Relaxed structures: BaCaRh2Ge2

One point defect at a time was put into BaCaRh2Ge2: Rh-on-Ge antisite (site 1 of 2); Rh vacancy; Ge-on-Rh antisite. The perfect cell has 24 atoms. Its lattice was held, and the atoms relaxed.

BaCaRh2Ge2 (P4mm), relaxed in optB88-vdW (CP2K):
{"group": "P4mm", "cell": {"a": 4.225, "c": 8.225}, "sites": [["Ba", "1a", 0, 0, 0.01], ["Ca", "1b", 0.5, 0.5, 0.3793], ["Ge", "1a", 0, 0, 0.4815], ["Ge", "1b", 0.5, 0.5, 0.8161], ["Rh", "2c", 0, 0.5, 0.6517]]}

A neutral Rh-on-Ge antisite (site 1 of 2) in BaCaRh2Ge2 (P4mm), 24-atom cell, relaxed in r2SCAN (our DFT code):
{"group": "I4mm", "cell": {"a": 8.326, "c": 17.031}, "sites": [["Ba", "2a", 0, 0, 0.0031], ["Ba", "2a", 0, 0, 0.4977], ["Ba", "4b", 0, 0.5, 0.003], ["Ca", "8c", 0.2382, 0.2382, 0.3049], ["Ge", "2a", 0, 0, 0.7518], ["Ge", "4b", 0, 0.5, 0.2463], ["Ge", "8c", 0.2487, 0.2487, 0.097], ["Rh", "2a", 0, 0, 0.2836], ["Rh", "8d", 0, 0.2457, 0.1719], ["Rh", "8d", 0, 0.2478, 0.6723]]}

A neutral Rh-on-Ge antisite (site 1 of 2) in BaCaRh2Ge2 (P4mm), 24-atom cell, relaxed in PBEsol (our DFT code):
{"group": "I4mm", "cell": {"a": 8.296, "c": 16.144}, "sites": [["Ba", "2a", 0, 0, 0.4943], ["Ba", "2a", 0, 0, 0.9989], ["Ba", "4b", 0, 0.5, 0.4996], ["Ca", "8c", 0.2392, 0.2392, 0.3095], ["Ge", "2a", 0, 0, 0.7568], ["Ge", "4b", 0, 0.5, 0.2507], ["Ge", "8c", 0.2488, 0.2488, 0.092], ["Rh", "2a", 0, 0, 0.2857], ["Rh", "8d", 0, 0.2453, 0.1721], ["Rh", "8d", 0, 0.2473, 0.6721]]}

A neutral Rh-on-Ge antisite (site 1 of 2) in BaCaRh2Ge2 (P4mm), 24-atom cell, relaxed in optB88-vdW (CP2K):
{"group": "I4mm", "cell": {"a": 8.45, "c": 16.451}, "sites": [["Ba", "2a", 0, 0, 0.4925], ["Ba", "2a", 0, 0, 0.995], ["Ba", "4b", 0, 0.5, 0.4954], ["Ca", "8c", 0.2389, 0.2389, 0.3094], ["Ge", "2a", 0, 0, 0.7589], ["Ge", "4b", 0, 0.5, 0.2532], ["Ge", "8c", 0.2487, 0.2487, 0.0923], ["Rh", "2a", 0, 0, 0.2845], ["Rh", "8d", 0, 0.2448, 0.1731], ["Rh", "8d", 0, 0.2475, 0.673]]}

A neutral Rh vacancy in BaCaRh2Ge2 (P4mm), 24-atom cell, relaxed in r2SCAN (our DFT code):
{"group": "Imm2", "cell": {"a": 8.326, "b": 8.326, "c": 17.031}, "sites": [["Ba", "4d", 0, 0.2435, 0.5048], ["Ba", "4d", 0, 0.2532, 0.004], ["Ca", "4c", 0.2423, 0, 0.3062], ["Ca", "4c", 0.2439, 0.5, 0.3046], ["Ge", "4c", 0.237, 0.5, 0.1086], ["Ge", "4c", 0.2455, 0.5, 0.5941], ["Ge", "4d", 0, 0.2542, 0.7558], ["Ge", "4d", 0, 0.2633, 0.2379], ["Rh", "2a", 0, 0, 0.1719], ["Rh", "2a", 0, 0, 0.6752], ["Rh", "2b", 0, 0.5, 0.674], ["Rh", "8e", 0.2434, 0.255, 0.6732]]}

A neutral Rh vacancy in BaCaRh2Ge2 (P4mm), 24-atom cell, relaxed in PBEsol (our DFT code):
{"group": "Imm2", "cell": {"a": 8.296, "b": 8.296, "c": 16.144}, "sites": [["Ba", "4d", 0, 0.242, 0.5021], ["Ba", "4d", 0, 0.2528, 0.0007], ["Ca", "4c", 0.2421, 0, 0.3093], ["Ca", "4c", 0.2449, 0.5, 0.3091], ["Ge", "4c", 0.2329, 0.5, 0.1052], ["Ge", "4c", 0.2454, 0.5, 0.5882], ["Ge", "4d", 0, 0.2541, 0.761], ["Ge", "4d", 0, 0.2654, 0.2415], ["Rh", "2a", 0, 0, 0.1719], ["Rh", "2a", 0, 0, 0.6744], ["Rh", "2b", 0, 0.5, 0.6736], ["Rh", "8e", 0.2426, 0.2558, 0.6729]]}

A neutral Rh vacancy in BaCaRh2Ge2 (P4mm), 24-atom cell, relaxed in optB88-vdW (CP2K):
{"group": "Imm2", "cell": {"a": 8.45, "b": 8.45, "c": 16.451}, "sites": [["Ba", "4d", 0, 0.2469, 0.9978], ["Ba", "4d", 0, 0.2562, 0.4976], ["Ca", "4c", 0.2426, 0.5, 0.3095], ["Ca", "4c", 0.244, 0, 0.3079], ["Ge", "4c", 0.2359, 0, 0.1044], ["Ge", "4c", 0.2454, 0, 0.5893], ["Ge", "4d", 0, 0.2368, 0.2441], ["Ge", "4d", 0, 0.2462, 0.763], ["Rh", "2a", 0, 0, 0.675], ["Rh", "2b", 0, 0.5, 0.1736], ["Rh", "2b", 0, 0.5, 0.6752], ["Rh", "8e", 0.2426, 0.2449, 0.6739]]}

A neutral Ge-on-Rh antisite in BaCaRh2Ge2 (P4mm), 24-atom cell, relaxed in r2SCAN (our DFT code):
{"group": "Imm2", "cell": {"a": 8.326, "b": 8.326, "c": 17.031}, "sites": [["Ba", "4d", 0, 0.251, 0.0039], ["Ba", "4d", 0, 0.2575, 0.4991], ["Ca", "4c", 0.2447, 0.5, 0.8074], ["Ca", "4c", 0.2499, 0, 0.8084], ["Ge", "2b", 0, 0.5, 0.168], ["Ge", "4c", 0.235, 0, 0.5895], ["Ge", "4c", 0.2474, 0, 0.098], ["Ge", "4d", 0, 0.2447, 0.2597], ["Ge", "4d", 0, 0.2502, 0.7518], ["Rh", "2a", 0, 0, 0.1774], ["Rh", "2a", 0, 0, 0.6734], ["Rh", "2b", 0, 0.5, 0.6721], ["Rh", "8e", 0.2483, 0.2523, 0.1732]]}

A neutral Ge-on-Rh antisite in BaCaRh2Ge2 (P4mm), 24-atom cell, relaxed in PBEsol (our DFT code):
{"group": "Imm2", "cell": {"a": 8.296, "b": 8.296, "c": 16.144}, "sites": [["Ba", "4d", 0, 0.251, 0.0001], ["Ba", "4d", 0, 0.2586, 0.4964], ["Ca", "4c", 0.2451, 0.5, 0.8118], ["Ca", "4c", 0.2486, 0.5, 0.3119], ["Ge", "2b", 0, 0.5, 0.1674], ["Ge", "4c", 0.2346, 0, 0.584], ["Ge", "4c", 0.2473, 0, 0.093], ["Ge", "4d", 0, 0.244, 0.2644], ["Ge", "4d", 0, 0.25, 0.7568], ["Rh", "2a", 0, 0, 0.177], ["Rh", "2a", 0, 0, 0.6734], ["Rh", "2b", 0, 0.5, 0.6723], ["Rh", "8e", 0.2485, 0.2522, 0.1731]]}

A neutral Ge-on-Rh antisite in BaCaRh2Ge2 (P4mm), 24-atom cell, relaxed in optB88-vdW (CP2K):
{"group": "Imm2", "cell": {"a": 8.45, "b": 8.45, "c": 16.451}, "sites": [["Ba", "4d", 0, 0.2507, 0.9966], ["Ba", "4d", 0, 0.2588, 0.4927], ["Ca", "4c", 0.2444, 0.5, 0.8112], ["Ca", "4c", 0.2492, 0.5, 0.3111], ["Ge", "2b", 0, 0.5, 0.1665], ["Ge", "4c", 0.232, 0, 0.584], ["Ge", "4c", 0.2474, 0, 0.0931], ["Ge", "4d", 0, 0.2434, 0.266], ["Ge", "4d", 0, 0.2501, 0.7601], ["Rh", "2a", 0, 0, 0.1783], ["Rh", "2a", 0, 0, 0.6752], ["Rh", "2b", 0, 0.5, 0.6733], ["Rh", "8e", 0.2497, 0.2491, 0.6741]]}
